ZrTaNbN3 (C2/c)

This crystal was derived from ZrTaNbN3 (Imm2; itself made from NbN by substitution) by rearranging the Zr and Nb atoms into a pattern of space group C2/c.

Method
Structure relaxed by PBE in the program VASP. Relaxed separately: the machine-learned potential PET-MAD-S 1.6.

Computing times, on virtual CPUs of a shared server
Method | k-points | One run
PBE (VASP) | 6×6×6 | 4 min on 2 CPUs
PET-MAD-S 1.6 | n/a | under 1 s on 1 CPU
One run is the wall time to compute the 12-atom cell from scratch, at fixed geometry with those k-points, plus any analysis of its bands, orbitals and charges, which differs between methods.

The density of states is a broadened average over interpolated bands, and can be 20% or more from the value at the Fermi level itself.

Properties
Formation energy (eV/atom): PBE gives −1.235, PET-MAD-S 1.6 gives −1.386
Volume per atom (Å³): PBE gives 11.25, PET-MAD-S 1.6 gives 11.27
Density of states within 0.4 eV of E_F (states/eV per atom): PBE gives 0.35

It has no band gap in PBE, and the states at the Fermi level are mainly Nb d and Ta d. Local-orbital LDA in the program SIESTA disagrees on the formation energy, giving −1.870 eV/atom.

Stability
At 0 K, PET-MAD-S 1.6 finds it unstable, with imaginary vibration at the zone centre (down to 74i cm⁻¹).

Structure
{"space_group": "C2/c (No. 15)", "abc_angstrom": [5.552, 9.387, 5.455], "angles": [90, 108.18, 90], "sites": [["N", "8f", 0.2627, 0.092, 0.0172], ["N", "4d", 0.25, 0.75, 0], ["Zr", "4e", 0, 0.4161, 0.25], ["Nb", "4e", 0, 0.0708, 0.25], ["Ta", "4e", 0, 0.2319, 0.75]]}